Relaxed structures: GaAlNP

In GaAlNP, a fraction x of the P atoms was replaced by As. Every composition used one cell of 16 atoms with 4 of these sites, and the atoms and the lattice relaxed.

Ga2Al2N2AsP (Pm), relaxed in PBE (Quantum ESPRESSO):
{"group": "Pm", "cell": {"a": 6.234, "b": 3.574, "c": 6.288, "beta": 109.42}, "sites": [["Al", "1a", 0.0083, 0, 0.0497], ["Al", "1b", 0.5223, 0.5, 0.0465], ["As", "1b", 0.1249, 0.5, 0.8698], ["Ga", "1a", 0.4903, 0, 0.4674], ["Ga", "1b", 0.9869, 0.5, 0.4617], ["N", "1a", 0.1213, 0, 0.3676], ["N", "1b", 0.6227, 0.5, 0.3662], ["P", "1a", 0.6233, 0, 0.8711]]}
